Computed properties of CsHgAlP2 (C2/m)

This crystal was modelled from CsCdInP2 (C2/m) by replacing In by Al, then replacing Cd by Hg.

Structure relaxed by r2SCAN in the program VASP. Also run on that structure: the hybrid HSEsol (VASP). Relaxed separately: PBEsol (VASP).

Computing times, on virtual CPUs of a shared Intel Xeon server
Method | k-points | One run
r2SCAN (VASP) | 7×7×3 | not given
r2SCAN (GPAW) | 7×7×3 | 8 min on 8 CPUs
PBEsol (VASP) | 7×7×3 | not given
SCAN (VASP) | 7×7×3 | not given
HLE17 (VASP) | 7×7×3 | not given
HSEsol (VASP) | 4×4×2 | not given
One run is the wall time to compute the 10-atom cell from scratch, at fixed geometry with those k-points, plus any analysis of its bands, orbitals and charges, which differs between methods.

A machine-learned potential finds that this structure, once disturbed, distorts and gains at least 23 meV per atom. Spin-orbit coupling is left out of the properties listed below, though the crystal holds Hg. The formation energy's elemental references include orthorhombic P. HSEsol is HSE06's screened hybrid on PBEsol in place of PBE.

{"space_group": "C2/m (No. 12)", "abc_angstrom": [14.587, 4.102, 10.315], "angles": [90, 104.81, 90], "sites": [["P", "4i", 0.1068, 0, 0.7939], ["P", "4i", 0.3753, 0, 0.5871], ["Hg", "4i", 0.1282, 0, 0.5496], ["Al", "4i", 0.4663, 0, 0.2999], ["Cs", "4i", 0.1753, 0, 0.1631]]}

Cs has 5 P at 3.52 to 3.71 Å; Al has 3 P at 2.31 to 2.40 Å; Hg has 3 P at 2.48 to 2.62 Å.

Band gap (eV): r2SCAN gives 0.94, HSEsol gives 1.20, PBEsol gives 0.71
Formation energy (eV/atom): r2SCAN gives −0.355, PBEsol gives −0.282
Volume per atom (Å³): r2SCAN gives 29.83, PBEsol gives 27.87
Harmonic-mean electron mass (m_e): r2SCAN gives 0.250, PBEsol gives 0.224
Harmonic-mean hole mass (m_e): PBEsol gives 0.53

In r2SCAN the gap is nearly direct; the valence edge is mainly P p. The hybrid HSE06 in the program VASP has no result, as it relaxes the crystal to another structure.

At 0 K, PBEsol finds almost no stiffness against one strain.